Relaxed structures: CoPt4Ni

Films of CoPt4Ni with (110) faces were cut to different thicknesses. Each has the bulk's composition, and bare surfaces. The in-plane lattice was held at the bulk's, and all atoms relaxed.

CoPt4Ni (P4/mmm), spin-polarized, relaxed in PBEsol:
{"group": "P4/mmm", "cell": {"a": 2.709, "c": 11.143}, "sites": [["Co", "1a", 0, 0, 0], ["Ni", "1d", 0.5, 0.5, 0.5], ["Pt", "2g", 0, 0, 0.3438], ["Pt", "2h", 0.5, 0.5, 0.1579]]}

The (110) surface of CoPt4Ni (P4/mmm), 3.8 Å film, spin-polarized, relaxed in PBEsol:
12
Lattice="11.1435 0 0 0 3.8307 0 0 0 14.9154" pbc="T T F"
Pt 1.817 0 6.531
Pt 9.326 0 6.531
Pt 3.811 1.915 6.523
Pt 7.332 1.915 6.523
Ni 5.572 0 6.614
Co 0 1.915 6.684
Co 0 0 8.231
Ni 5.572 1.915 8.302
Pt 3.811 0 8.392
Pt 7.332 0 8.392
Pt 1.817 1.915 8.384
Pt 9.326 1.915 8.384

The (110) surface of CoPt4Ni (P4/mmm), 3.8 Å film, spin-polarized, relaxed in r2SCAN:
12
Lattice="11.2458 0 0 0 3.8578 0 0 0 14.9154" pbc="T T F"
Pt 1.779 0 6.527
Pt 9.467 0 6.527
Pt 3.829 1.929 6.53
Pt 7.417 1.929 6.53
Ni 5.623 0 6.633
Co 0 1.929 6.568
Co 0 0 8.347
Ni 5.623 1.929 8.282
Pt 3.829 0 8.386
Pt 7.417 0 8.386
Pt 1.779 1.929 8.388
Pt 9.467 1.929 8.388

The (110) surface of CoPt4Ni (P4/mmm), 5.7 Å film, spin-polarized, relaxed in PBEsol:
18
Lattice="11.1435 0 0 0 3.8307 0 0 0 16.8309" pbc="T T F"
Pt 1.784 0 6.537
Pt 9.359 0 6.537
Pt 3.818 1.915 6.541
Pt 7.326 1.915 6.541
Ni 5.572 0 6.608
Co 0 1.915 6.62
Co 0 0 8.415
Pt 3.809 0 8.415
Pt 7.334 0 8.415
Pt 1.752 1.915 8.415
Ni 5.572 1.915 8.415
Pt 9.391 1.915 8.415
Ni 5.572 0 10.223
Co 0 1.915 10.211
Pt 1.784 0 10.293
Pt 9.359 0 10.293
Pt 3.818 1.915 10.29
Pt 7.326 1.915 10.29

The (110) surface of CoPt4Ni (P4/mmm), 5.7 Å film, spin-polarized, relaxed in r2SCAN (doubtful):
18
Lattice="11.2458 0 0 0 3.8578 0 0 0 16.8309" pbc="T T F"
Pt 1.814 0 6.529
Ni 5.623 0 6.536
Pt 9.432 0 6.529
Pt 3.854 1.929 6.522
Pt 7.392 1.929 6.522
Co 0 1.929 6.577
Co 0 0 8.415
Pt 3.912 0 8.415
Pt 7.334 0 8.415
Pt 1.781 1.929 8.415
Ni 5.623 1.929 8.415
Pt 9.465 1.929 8.415
Pt 1.814 0 10.302
Ni 5.623 0 10.295
Pt 9.432 0 10.302
Co 0 1.929 10.254
Pt 3.854 1.929 10.309
Pt 7.392 1.929 10.309

The (110) surface of CoPt4Ni (P4/mmm), 7.7 Å film, spin-polarized, relaxed in PBEsol:
24
Lattice="11.1435 0 0 0 3.8307 0 0 0 18.7463" pbc="T T F"
Pt 1.803 0 6.544
Pt 9.34 0 6.544
Pt 3.829 1.915 6.539
Pt 7.314 1.915 6.539
Ni 5.572 0 6.584
Co 0 1.915 6.651
Co 0 0 8.34
Pt 3.831 0 8.424
Pt 7.313 0 8.424
Pt 1.757 1.915 8.43
Ni 5.572 1.915 8.409
Pt 9.387 1.915 8.43
Pt 1.757 0 10.316
Ni 5.572 0 10.337
Pt 9.387 0 10.316
Pt 3.831 1.915 10.322
Pt 7.313 1.915 10.322
Co 0 1.915 10.406
Co 0 0 12.095
Pt 3.829 0 12.208
Pt 7.314 0 12.208
Pt 1.803 1.915 12.202
Ni 5.572 1.915 12.163
Pt 9.34 1.915 12.202
